Na2PdI6 (I4/mmm)

Na2PdI6 was built from Cs2PdI6 (I4/mmm) by replacing Cs by Na.

How was it computed?
We optimised the atoms and lattice with plane-wave r2SCAN in VASP, keeping the symmetry. We then ran the hybrid HSE03 (VASP) on the result. For comparison we relaxed it with PBE (VASP).

Computing times, on virtual CPUs of a shared server
Method | k-points | One run
r2SCAN (VASP) | 4×4×4 | not given
r2SCAN (GPAW) | 4×4×4 | 4.6 min on 8 CPUs
PBE (VASP) | 4×4×4 | not given
MS2 (GPAW) | 4×4×4 | 9 min on 6 CPUs
HSE03 (VASP) | 2×2×2 | not given
One run is the wall time to compute the 9-atom cell from scratch, at fixed geometry with those k-points, plus any analysis of its bands, orbitals and charges, which differs between methods.

A machine-learned potential finds that this structure, once disturbed, distorts and gains at least 66 meV per atom. Spin-orbit coupling is left out of the properties listed below, though the crystal holds I. The formation energy's elemental references include the I2 molecule.

Where are the atoms?
data_Na2PdI6
_symmetry_space_group_name_H-M 'I4/mmm'
_symmetry_Int_Tables_number 139
_cell_length_a 8.716
_cell_length_b 8.716
_cell_length_c 8.819
_cell_angle_alpha 90
_cell_angle_beta 90
_cell_angle_gamma 90
loop_
_atom_site_label
_atom_site_fract_x
_atom_site_fract_y
_atom_site_fract_z
Pd1 0 0 0
I1 0.2149 0.2149 0
I2 0 0 0.3355
Na1 0 0.5 0.25

Pd has 6 I at 2.65 to 2.96 Å.

What is known of its stability?
At 0 K, PBE finds it unstable, with imaginary vibration at the zone centre (down to 74i cm⁻¹).

What does the calculation predict?
Band gap (eV): r2SCAN gives 0.21, HSE03 gives 0.57, PBE gives 0.05
Formation energy (eV/atom): r2SCAN gives −0.790, PBE gives −0.658
Volume per atom (Å³): r2SCAN gives 37.22, PBE gives 37.64
Highest TO phonon at Γ (cm⁻¹): PBE gives 203

The hybrid HSE06@PBE in the program GPAW has no result, as it needs a gap in the underlying bands, and they have none.